Trigonal SnMo4S3Se7 from first principles

SnMo4S3Se7 was modelled from SnPt4S3Se7 (P3m1; itself made from PtSe2 by substitution) by replacing Pt by Mo.

Method
Our DFT code relaxed the cell in r2SCAN+rVV10, with our DFT code's soft PAW datasets, plane waves to 500 eV, Gaussian smearing of 0.1 eV. A copy was also relaxed with rVV10 (our DFT code).

Computing times, on virtual CPUs of a shared AMD EPYC server
Method | k-points | One run
r2SCAN+rVV10 (our DFT code) | 9×9×1 | 78 s on 1 CPU
rVV10 (our DFT code) | 9×9×1 | 41 s on 1 CPU
r2SCAN (our DFT code) | 9×9×1 | 54 s on 1 CPU
HSE06 (our DFT code) | 5×5×1 | 1.7 min on 2 CPUs
HSE12s (VASP) | 5×5×1 | not given
One run is the wall time to compute the 15-atom cell from scratch, at fixed geometry with those k-points, plus any analysis of its bands, orbitals and charges, which differs between methods.

The cell's proportions changed by 25% as it relaxed. A machine-learned potential finds that this structure, once disturbed, distorts and gains at least 103 meV per atom. The formation energy's elemental references include the S8 molecule. The density of states is a broadened average over interpolated bands, and can be 20% or more from the value at the Fermi level itself.

Structure
The crystal is trigonal (P3m1). Its primitive cell in POSCAR format:
SnMo4S3Se7
1.0
3.4298 0 0
-1.7149 2.9703 0
0 0 30.557
S Se Sn Mo
3 7 1 4
Direct
0.3333 0.6667 0.0489
0.3333 0.6667 0.242
0.3333 0.6667 0.8559
0.6667 0.3333 0.1419
0.6667 0.3333 0.3389
0.6667 0.3333 0.5519
0.3333 0.6667 0.4507
0.6667 0.3333 0.7559
0.3333 0.6667 0.6579
0.6667 0.3333 0.9488
0 0 0.3947
0 0 0.0025
0 0 0.1956
0 0 0.6049
0 0 0.8095

Properties
Formation energy (eV/atom): r2SCAN+rVV10 gives −0.478, rVV10 gives −0.369
Volume per atom (Å³): r2SCAN+rVV10 gives 20.75, rVV10 gives 21.44
Bulk modulus (GPa): rVV10 gives 45
Density of states within 0.4 eV of E_F (states/eV per atom): r2SCAN+rVV10 gives 0.51, rVV10 gives 0.66

It has no band gap in r2SCAN+rVV10, and the states at the Fermi level are mainly Mo d and Se p.

Stability
At 0 K, r2SCAN+rVV10 finds no imaginary vibration at the zone centre.